Sc2GaAl2Sb5 (Cc)

Sc2GaAl2Sb5 was modelled from In2GaAl2N5 (Imm2; itself made from AlN by substitution) by replacing In by Sc, then replacing N by Sb, then rearranging the Al and Ga atoms into a pattern of space group Cc.

The geometry is from PBEsol (VASP, 450 eV cutoff) under symmetry constraints. Single-point runs followed with LAK (VASP). Values from the machine-learned potential PET-OMat-S+D3(BJ) follow a separate relaxation.

Computing times, on virtual CPUs of a shared server
Method | k-points | One run
PBEsol (VASP) | 3×3×3 | 3.6 min on 4 CPUs
LAK (VASP) | 3×3×3 | 6.6 min on 6 CPUs
PET-OMat-S+D3(BJ) | n/a | under 1 s on 1 CPU
One run is the wall time to compute the 20-atom cell from scratch, at fixed geometry with those k-points, plus any analysis of its bands, orbitals and charges, which differs between methods.

{"space_group": "Cc (No. 9)", "abc_angstrom": [7.58, 22.997, 7.58], "angles": [90, 109.38, 90], "sites": [["Sb", "4a", 0.3772, 0.6547, 0.3749], ["Sb", "4a", 0.375, 0.1542, 0.8728], ["Sb", "4a", 0.3803, 0.2498, 0.3696], ["Sb", "4a", 0.3657, 0.4406, 0.3856], ["Sb", "4a", 0.3644, 0.0609, 0.3846], ["Al", "4a", 0.2492, 0.6581, 0.0007], ["Ga", "4a", 0.2484, 0.1594, 0.5016], ["Al", "4a", 0.2539, 0.2497, 0.996], ["Sc", "4a", 0.2545, 0.5487, 0.4947], ["Sc", "4a", 0.2564, 0.0478, 0.9947]]}

At 0 K, PET-OMat-S+D3(BJ) finds a vibration that is very soft or unstable. In PBEsol another ordering, of space group Cm, lies 3 meV/atom lower.

Band gap (eV): PBEsol gives 0.72, LAK gives 1.08
Formation energy (eV/atom): PBEsol gives −0.188, PET-OMat-S+D3(BJ) gives −0.144
Volume per atom (Å³): PBEsol gives 31.16, PET-OMat-S+D3(BJ) gives 31.12
Harmonic-mean electron mass (m_e): PBEsol gives 0.703

In PBEsol the gap is direct in this ordered cell; the valence edge is mainly Sb p and Sc d; the conduction edge is mainly Sc d.